Relaxed structures: TaSiC2

Films of TaSiC2 with (10-10) faces were cut to different thicknesses. Each has the bulk's composition, and bare surfaces. Indices refer to the conventional cell of the ordered crystal (P63mc). The in-plane lattice was held at the bulk's, and all atoms relaxed.

The (10-10) surface of TaSiC2 (P63mc), 5.6 Å film, relaxed in PBE (GPAW):
16
Lattice="3.214 0 0 0 11.1334 0 0 0 17.6391" pbc="T T F"
Ta 0 0.922 6.246
C 1.607 10.924 6.808
C 0 2.652 7.234
Si 1.607 9.198 7.405
Si 1.607 3.497 7.85
C 0 8.415 7.91
C 1.607 5.353 7.963
Ta 0 6.335 8.717
Ta 1.607 0.768 8.922
C 1.607 2.849 9.729
C 0 10.919 9.676
Si 0 9.064 9.789
Si 0 3.631 10.234
C 1.607 8.218 10.405
C 0 5.357 10.831
Ta 1.607 6.488 11.394

The (10-10) surface of TaSiC2 (P63mc), 8.4 Å film, relaxed in PBE (GPAW):
24
Lattice="3.214 0 0 0 11.1334 0 0 0 20.4225" pbc="T T F"
Ta 0 0.782 6.404
C 1.607 10.759 6.81
C 0 2.704 7.002
Si 1.607 3.487 7.636
C 1.607 5.356 7.69
Si 1.607 9.189 7.701
C 0 8.434 8.255
Ta 0 6.254 8.499
Ta 1.607 0.862 8.862
C 1.607 2.909 9.522
C 0 11.06 9.961
Si 0 9.147 10.079
Si 0 3.58 10.343
C 0 5.493 10.461
C 1.607 8.475 10.9
Ta 1.607 6.429 11.56
Ta 0 0.687 11.923
C 0 2.867 12.168
Si 1.607 3.622 12.722
C 1.607 10.923 12.733
Si 1.607 9.054 12.786
C 0 8.27 13.42
C 1.607 5.192 13.612
Ta 0 6.348 14.019

The (10-10) surface of TaSiC2 (P63mc), 11.1 Å film, relaxed in PBE (GPAW):
32
Lattice="3.214 0 0 0 11.1334 0 0 0 23.206" pbc="T T F"
Ta 0 0.707 6.356
C 1.607 10.71 6.816
C 0 2.579 7.096
C 1.607 5.314 7.589
Si 1.607 3.448 7.661
Si 1.607 9.219 7.842
Ta 0 6.237 8.374
C 0 8.422 8.363
Ta 1.607 0.866 8.867
C 1.607 2.937 9.547
C 0 11.049 9.963
Si 0 9.135 10.187
Si 0 3.563 10.367
C 0 5.514 10.357
C 1.607 8.517 11.053
Ta 1.607 6.372 11.362
Ta 0 0.805 11.844
C 0 2.951 12.153
Si 1.607 9.13 12.839
C 1.607 11.081 12.849
Si 1.607 3.568 13.019
C 1.607 5.482 13.243
C 0 8.504 13.659
Ta 0 6.433 14.339
Ta 1.607 0.671 14.832
C 1.607 2.855 14.843
Si 0 3.653 15.364
Si 0 9.015 15.545
C 0 10.88 15.617
C 1.607 8.146 16.11
C 0 5.144 16.39
Ta 1.607 6.274 16.85

The (10-10) surface of TaSiC2 (P63mc), 13.9 Å film, relaxed in PBE (GPAW):
40
Lattice="3.214 0 0 0 11.1334 0 0 0 25.9894" pbc="T T F"
Ta 0 0.674 6.372
C 1.607 10.686 6.859
C 0 2.551 7.088
C 1.607 5.291 7.51
Si 1.607 3.43 7.646
Si 1.607 9.208 7.912
Ta 0 6.216 8.294
C 0 8.406 8.431
Ta 1.607 0.844 8.878
C 1.607 2.925 9.535
C 0 11.053 9.984
C 0 5.5 10.256
Si 0 9.142 10.253
Si 0 3.554 10.353
C 1.607 8.51 11.13
Ta 1.607 6.359 11.261
Ta 0 0.799 11.891
C 0 2.961 12.157
C 1.607 11.044 12.85
Si 1.607 9.084 12.942
Si 1.607 3.517 13.048
C 1.607 5.477 13.14
C 0 8.528 13.832
Ta 0 6.365 14.099
Ta 1.607 0.793 14.728
C 1.607 2.944 14.859
Si 0 9.121 15.637
Si 0 3.575 15.737
C 0 11.067 15.734
C 0 5.486 16.005
C 1.607 8.491 16.454
Ta 1.607 6.41 17.111
C 0 2.84 17.559
Ta 0 0.65 17.696
Si 1.607 3.641 18.077
Si 1.607 8.997 18.343
C 1.607 10.858 18.48
C 0 8.118 18.901
C 1.607 5.119 19.13
Ta 0 6.241 19.618
